Relaxed structures: In3GaTeSe3

A uniaxial stress strained In3GaTeSe3 along [11-20]. Positive strain is tensile. Indices refer to the conventional cell of the ordered crystal (P3m1). The atoms and the rest of the lattice relaxed, so that the only stress is the imposed one.

In3GaTeSe3 (P3m1), -1% uniaxial strain along [11-20], relaxed in PBE+D3(BJ) (Quantum ESPRESSO):
{"group": "Cm", "cell": {"a": 7.026, "b": 4.005, "c": 16.588, "beta": 90.01}, "sites": [["Ga", "2a", 0.4977, 0.5, 0.5759], ["In", "2a", 0.1672, 0.5, 0.9188], ["In", "2a", 0.1672, 0.5, 0.087], ["In", "2a", 0.4981, 0.5, 0.4182], ["Se", "2a", 0.1663, 0.5, 0.3407], ["Se", "2a", 0.3354, 0, 0.8407], ["Se", "2a", 0.3356, 0, 0.1642], ["Te", "2a", 0.1658, 0.5, 0.6544]]}

In3GaTeSe3 (P3m1), +1% uniaxial strain along [11-20], relaxed in PBE+D3(BJ) (Quantum ESPRESSO):
{"group": "Cm", "cell": {"a": 6.988, "b": 4.086, "c": 16.495, "beta": 90.01}, "sites": [["Ga", "2a", 0.4972, 0.5, 0.5766], ["In", "2a", 0.3343, 0, 0.9181], ["In", "2a", 0.3344, 0, 0.0874], ["In", "2a", 0.4976, 0.5, 0.4178], ["Se", "2a", 0.1693, 0.5, 0.8406], ["Se", "2a", 0.1694, 0.5, 0.164], ["Se", "2a", 0.3325, 0, 0.3409], ["Te", "2a", 0.332, 0, 0.6546]]}

In3GaTeSe3 (P3m1), +2% uniaxial strain along [11-20], relaxed in PBE+D3(BJ) (Quantum ESPRESSO):
{"group": "Cm", "cell": {"a": 6.969, "b": 4.127, "c": 16.443, "beta": 90.03}, "sites": [["Ga", "2a", 0.4933, 0.5, 0.5767], ["In", "2a", 0.3365, 0, 0.9179], ["In", "2a", 0.3366, 0, 0.0878], ["In", "2a", 0.494, 0.5, 0.4174], ["Se", "2a", 0.1729, 0.5, 0.8407], ["Se", "2a", 0.1733, 0.5, 0.1641], ["Se", "2a", 0.3304, 0, 0.3408], ["Te", "2a", 0.3296, 0, 0.6546]]}

In3GaTeSe3 (P3m1), +2% uniaxial strain along [11-20], other dimensions held, relaxed in PBE+D3(BJ) (Quantum ESPRESSO):
{"group": "Cm", "cell": {"a": 7.007, "b": 4.127, "c": 16.544, "beta": 90.0}, "sites": [["Ga", "2a", 0.4964, 0.5, 0.5764], ["In", "2a", 0.3341, 0, 0.9182], ["In", "2a", 0.3342, 0, 0.0874], ["In", "2a", 0.4971, 0.5, 0.4177], ["Se", "2a", 0.17, 0.5, 0.8417], ["Se", "2a", 0.1701, 0.5, 0.163], ["Se", "2a", 0.3328, 0, 0.3419], ["Te", "2a", 0.3319, 0, 0.6537]]}
